Relaxed structures: Mg2CdHg4Te7

One point defect at a time was put into Mg2CdHg4Te7: Mg vacancy (site 2 of 2); Te vacancy (site 3 of 7); Hg vacancy (site 4 of 4). The perfect cell has 42 atoms. Its lattice was held, and the atoms relaxed.

Mg2CdHg4Te7 (R3m), relaxed in r2SCAN:
{"group": "R3m", "cell": {"a": 4.634, "c": 78.992}, "sites": [["Cd", "3a", 0, 0, 0.7141], ["Hg", "3a", 0, 0, 0.2861], ["Hg", "3a", 0, 0, 0.4287], ["Hg", "3a", 0, 0, 0.5715], ["Hg", "3a", 0, 0, 0.8566], ["Mg", "3a", 0, 0, 0.0005], ["Mg", "3a", 0, 0, 0.1431], ["Te", "3a", 0, 0, 0.1075], ["Te", "3a", 0, 0, 0.2502], ["Te", "3a", 0, 0, 0.3927], ["Te", "3a", 0, 0, 0.5354], ["Te", "3a", 0, 0, 0.678], ["Te", "3a", 0, 0, 0.8204], ["Te", "3a", 0, 0, 0.965]]}

A neutral Mg vacancy (site 2 of 2) in Mg2CdHg4Te7 (R3m), 42-atom cell, relaxed in r2SCAN:
41
Lattice="6.9506 -4.0129 0 0 8.0258 0 -2.3169 1.3376 26.3306" pbc="T T T"
Mg 0.002 -0.001 0.075
Mg 4.634 -0.001 0.066
Mg 2.318 4.013 0.066
Te 4.633 -2.675 0.94
Te 2.321 1.339 0.94
Te 0.001 5.347 0.94
Cd 4.63 -2.673 3.819
Cd 2.317 1.339 3.819
Cd -0.001 5.349 3.819
Te 2.308 -1.333 4.774
Te -0.002 2.668 4.772
Te 4.639 2.68 4.772
Hg 2.206 -1.274 7.664
Hg -0.002 2.544 7.66
Hg 4.746 2.743 7.66
Te 4.633 0.002 8.517
Te 2.315 4.012 8.517
Te -0.001 0 8.836
Mg 4.633 0.002 11.406
Mg 2.314 4.013 11.406
Te 4.746 -2.74 12.039
Te 2.198 1.271 12.037
Te -0.002 5.487 12.037
Hg 4.582 -2.646 14.787
Hg 2.375 1.369 14.783
Hg 0.002 5.284 14.783
Te 2.292 -1.324 15.901
Te 0.003 2.644 15.903
Te 4.662 2.689 15.903
Hg 2.324 -1.342 18.709
Hg 0 2.683 18.711
Hg 4.627 2.672 18.711
Te 0.001 0 19.727
Te 4.634 -0.001 19.739
Te 2.318 4.013 19.739
Hg -0.001 0.001 22.564
Hg 4.634 -0.002 22.58
Hg 2.318 4.014 22.58
Te 4.636 -2.677 23.571
Te 2.315 1.336 23.564
Te 0 5.353 23.564

A neutral Mg vacancy (site 2 of 2) in Mg2CdHg4Te7 (R3m), 42-atom cell, relaxed in PBEsol (doubtful: it relaxed to a cell whose proportions differ from the given one's by over 8%):
41
Lattice="6.8973 -3.9821 0 0 7.9643 0 -2.2991 1.3274 26.0959" pbc="T T T"
Mg 0.003 -0.002 0.076
Mg 4.599 -0.001 0.063
Mg 2.301 3.982 0.063
Te 4.597 -2.654 0.964
Te 2.304 1.329 0.964
Te 0.001 5.304 0.964
Cd 4.591 -2.651 3.816
Cd 2.304 1.331 3.816
Cd -0.001 5.304 3.816
Te 2.287 -1.32 4.768
Te -0.001 2.643 4.768
Te 4.608 2.662 4.768
Hg 2.184 -1.261 7.632
Hg -0.001 2.519 7.63
Hg 4.715 2.724 7.63
Te 4.598 0.001 8.455
Te 2.298 3.981 8.455
Te 0 0 8.84
Mg 4.597 0.002 11.334
Mg 2.297 3.982 11.334
Te 4.774 -2.756 11.897
Te 2.119 1.225 11.896
Te -0.001 5.517 11.896
Hg 4.565 -2.636 14.636
Hg 2.337 1.348 14.634
Hg 0.002 5.267 14.634
Te 2.286 -1.32 15.723
Te 0.002 2.637 15.725
Te 4.614 2.662 15.725
Hg 2.307 -1.332 18.517
Hg 0 2.664 18.519
Hg 4.59 2.65 18.519
Te 0 0 19.516
Te 4.598 -0.001 19.535
Te 2.3 3.982 19.535
Hg -0.003 0.002 22.335
Hg 4.597 -0.001 22.356
Hg 2.3 3.984 22.356
Te 4.601 -2.656 23.336
Te 2.295 1.326 23.327
Te -0.001 5.313 23.327

A neutral Te vacancy (site 3 of 7) in Mg2CdHg4Te7 (R3m), 42-atom cell, relaxed in r2SCAN:
41
Lattice="6.9506 -4.0129 0 0 8.0258 0 -2.3169 1.3376 26.3306" pbc="T T T"
Mg 4.691 -0.041 0.021
Mg 2.39 3.983 0.027
Mg 0.071 7.981 0.018
Te 4.706 -2.713 0.882
Te 2.379 1.305 0.876
Te 0.06 5.307 0.873
Cd 2.348 1.31 3.747
Cd 0.027 5.314 3.744
Cd 4.665 5.322 3.753
Te 0.03 2.641 4.696
Te 4.665 2.646 4.69
Te 2.338 6.659 4.683
Hg 2.3 6.665 7.544
Hg -0.011 2.625 7.561
Hg 4.647 2.675 7.554
Te 4.623 -0.022 8.476
Te 2.31 3.989 8.491
Te -0.001 7.999 8.568
Mg 4.616 -0.155 11.284
Mg 2.412 4.044 11.307
Mg -0.173 8.089 11.415
Te 2.302 1.308 12.09
Te -0.022 5.316 12.077
Te 4.56 5.362 12.431
Hg 2.414 1.94 14.835
Hg -0.593 4.841 14.789
Te 4.812 2.904 15.82
Te -0.155 2.338 15.851
Hg 2.764 -1.062 16.108
Hg 4.8 2.336 18.52
Hg 0.349 2.73 18.54
Hg 2.446 -1.361 19.286
Te 0.063 -0.026 19.618
Te 2.583 3.9 19.717
Te 4.899 -0.131 19.792
Hg 0.061 -0.033 22.439
Hg 2.396 3.943 22.579
Hg 4.742 -0.012 22.682
Te 2.371 1.275 23.526
Te 0.118 5.346 23.533
Te 4.726 5.296 23.523

A neutral Te vacancy (site 3 of 7) in Mg2CdHg4Te7 (R3m), 42-atom cell, relaxed in PBEsol (doubtful: it relaxed to a cell whose proportions differ from the given one's by over 8%):
41
Lattice="6.8973 -3.9821 0 0 7.9643 0 -2.2991 1.3274 26.0959" pbc="T T T"
Mg 4.655 -0.034 0.008
Mg 2.374 3.952 0.02
Mg 0.065 7.922 0.001
Te 4.67 -2.686 0.888
Te 2.357 1.294 0.882
Te 0.061 5.269 0.878
Cd 2.325 1.295 3.722
Cd 0.023 5.27 3.718
Cd 4.627 5.28 3.729
Te 0.028 2.619 4.664
Te 4.625 2.622 4.653
Te 2.316 6.604 4.651
Hg -0.011 2.597 7.502
Hg 4.608 2.649 7.488
Hg 2.282 6.601 7.485
Te 4.584 -0.031 8.397
Te 2.291 3.948 8.426
Te -0.005 7.927 8.494
Mg 4.57 -0.196 11.196
Mg 2.403 3.992 11.238
Mg -0.202 8.013 11.332
Te 2.27 1.266 11.994
Te -0.033 5.25 11.966
Te 4.516 5.304 12.43
Hg -0.66 4.757 14.642
Hg 2.349 1.861 14.732
Te 4.751 2.89 15.64
Te -0.233 2.256 15.696
Hg 3.084 -0.824 16.077
Hg 4.759 2.411 18.352
Hg 0.251 2.675 18.382
Hg 2.455 -1.337 19.012
Te 0.074 -0.026 19.445
Te 2.517 3.885 19.475
Te 4.85 -0.07 19.605
Hg 0.091 -0.043 22.253
Hg 2.397 3.926 22.304
Hg 4.713 -0.016 22.464
Te 4.699 -2.712 23.277
Te 2.368 1.287 23.286
Te 0.135 5.294 23.299

A neutral Hg vacancy (site 4 of 4) in Mg2CdHg4Te7 (R3m), 42-atom cell, relaxed in r2SCAN:
41
Lattice="6.9506 -4.0129 0 0 8.0258 0 -2.3169 1.3376 26.3306" pbc="T T T"
Mg 0.001 0.001 0.131
Mg 4.633 -0.002 0.131
Mg 2.317 4.013 0.131
Te 2.32 1.339 0.973
Te 4.634 5.347 0.973
Te -0.003 5.352 0.969
Cd 2.38 1.376 3.883
Cd 4.632 5.276 3.883
Cd -0.066 5.389 3.88
Te 2.315 -1.337 4.755
Te -0.002 2.677 4.755
Te 4.633 2.676 4.935
Hg 0 2.678 7.715
Hg 2.314 6.687 7.715
Te 4.632 0.188 8.344
Te 2.483 3.917 8.344
Te -0.164 7.933 8.344
Mg 4.637 0 11.132
Mg 2.322 4.01 11.132
Mg 0.002 8.023 11.132
Te 4.637 -2.672 12.064
Te 2.316 1.334 12.064
Te 0.007 5.346 12.063
Hg 4.633 -2.669 14.896
Hg 2.311 1.335 14.896
Hg 0.006 5.347 14.896
Te 2.317 -1.338 15.927
Te 0.001 2.675 15.927
Te 4.634 2.675 15.912
Hg 0 2.677 18.77
Hg 4.631 2.677 18.752
Hg 2.316 6.687 18.77
Te 4.633 0.003 19.763
Te 2.319 4.012 19.768
Te -0.003 8.025 19.763
Hg 4.632 0.002 22.622
Hg 2.317 4.013 22.63
Hg -0.003 8.026 22.622
Te 4.634 -2.673 23.603
Te 2.315 1.336 23.603
Te -0.002 5.352 23.603

A neutral Hg vacancy (site 4 of 4) in Mg2CdHg4Te7 (R3m), 42-atom cell, relaxed in PBEsol (doubtful: it relaxed to a cell whose proportions differ from the given one's by over 8%):
41
Lattice="6.8973 -3.9821 0 0 7.9643 0 -2.2991 1.3274 26.0959" pbc="T T T"
Mg 0.004 0.002 0.142
Mg 4.598 -0.005 0.142
Mg 2.295 3.984 0.142
Te 2.307 1.332 1.007
Te -0.008 5.314 1.007
Te 4.598 5.301 1.007
Cd 2.374 1.373 3.884
Cd 4.596 5.222 3.884
Cd -0.077 5.354 3.885
Te 2.298 -1.326 4.723
Te -0.002 2.655 4.723
Te 4.597 2.656 4.982
Hg 0 2.658 7.656
Hg 2.296 6.636 7.656
Te 4.597 0.224 8.213
Te 2.496 3.868 8.212
Te -0.195 7.853 8.213
Mg 0.004 -0.003 10.994
Mg 4.602 -0.002 10.994
Mg 2.304 3.979 10.994
Te 4.602 -2.654 11.95
Te 2.3 1.324 11.95
Te 0.007 5.306 11.949
Hg 4.599 -2.649 14.759
Hg 2.295 1.324 14.759
Hg 0.006 5.306 14.759
Te 2.3 -1.328 15.776
Te 0.001 2.654 15.776
Te 4.599 2.654 15.762
Hg 0.001 2.656 18.597
Hg 4.595 2.656 18.581
Hg 2.298 6.635 18.597
Te 4.598 0.003 19.58
Te 2.301 3.981 19.587
Te -0.003 7.963 19.58
Hg 4.596 0.002 22.413
Hg 2.298 3.983 22.424
Hg -0.003 7.965 22.413
Te 4.599 -2.652 23.386
Te 2.297 1.325 23.386
Te -0.003 5.312 23.386
